Relaxed structures: Li2Si

A uniaxial stress strained Li2Si along [0001]. Positive strain is tensile. The atoms and the rest of the lattice relaxed, so that the only stress is the imposed one.

Li2Si (R-3m), -1% uniaxial strain along [0001], relaxed in PBEsol (GPAW):
{"group": "R-3m", "cell": {"a": 4.339, "c": 18.208}, "sites": [["Li", "6c", 0, 0, 0.2053], ["Li", "6c", 0, 0, 0.3567], ["Si", "6c", 0, 0, 0.0624]]}

Li2Si (R-3m), -2% uniaxial strain along [0001], relaxed in PBEsol (GPAW):
{"group": "R-3m", "cell": {"a": 4.343, "c": 18.024}, "sites": [["Li", "6c", 0, 0, 0.2055], ["Li", "6c", 0, 0, 0.3576], ["Si", "6c", 0, 0, 0.0628]]}

Li2Si (R-3m), -3% uniaxial strain along [0001], relaxed in PBEsol (GPAW):
{"group": "R-3m", "cell": {"a": 4.348, "c": 17.84}, "sites": [["Li", "6c", 0, 0, 0.2057], ["Li", "6c", 0, 0, 0.3585], ["Si", "6c", 0, 0, 0.0633]]}

Li2Si (R-3m), -3% uniaxial strain along [0001], other dimensions held, relaxed in PBEsol (GPAW):
{"group": "R-3m", "cell": {"a": 4.335, "c": 17.84}, "sites": [["Li", "6c", 0, 0, 0.2057], ["Li", "6c", 0, 0, 0.3582], ["Si", "6c", 0, 0, 0.0633]]}
